Relaxed structures: Si

Films of Si with (001) faces were cut to different thicknesses. Each has the bulk's composition, and bare surfaces. The in-plane lattice was held at the bulk's, and all atoms relaxed.

Si (I41/amd), relaxed in LDA (GPAW):
{"group": "I4_1/amd", "origin": 2, "cell": {"a": 4.764, "c": 2.623}, "sites": [["Si", "4a", 0, 0.25, 0.875]]}

The (001) surface of Si (I41/amd), 4.0 Å film, relaxed in LDA (GPAW):
6
Lattice="4.7643 0 0 0 4.7643 0 0 0 16.3103" pbc="T T F"
Si 2.382 2.382 6.91
Si 0 2.382 7.028
Si 2.382 0 7.983
Si 0 0 8.327
Si 2.382 2.382 9.282
Si 0 2.382 9.401

The (001) surface of Si (I41/amd), 5.3 Å film, relaxed in LDA (GPAW):
8
Lattice="4.7643 0 0 0 4.7643 0 0 0 17.6344" pbc="T T F"
Si 0 2.382 7.244
Si 2.382 2.382 7.244
Si 0 0 8.011
Si 2.382 0 8.011
Si 0 2.382 9.623
Si 2.382 2.382 9.623
Si 0 0 10.39
Si 2.382 0 10.39

The (001) surface of Si (I41/amd), 6.6 Å film, relaxed in LDA (GPAW):
10
Lattice="4.7643 0 0 0 4.7643 0 0 0 18.9585" pbc="T T F"
Si 2.382 2.382 6.816
Si 0 2.382 7.393
Si 2.382 0 7.915
Si 0 0 8.482
Si 2.382 2.382 9.182
Si 0 2.382 9.777
Si 2.382 0 10.477
Si 0 0 11.043
Si 2.382 2.382 11.566
Si 0 2.382 12.143

The (001) surface of Si (I41/amd), 7.9 Å film, relaxed in LDA (GPAW):
12
Lattice="4.7643 0 0 0 4.7643 0 0 0 20.2826" pbc="T T F"
Si 2.382 2.382 6.772
Si 0 2.382 7.23
Si 2.382 0 7.751
Si 0 0 8.097
Si 2.382 2.382 9.207
Si 0 2.382 9.741
Si 0 0 10.542
Si 2.382 0 11.076
Si 0 2.382 12.185
Si 2.382 2.382 12.531
Si 0 0 13.053
Si 2.382 0 13.511
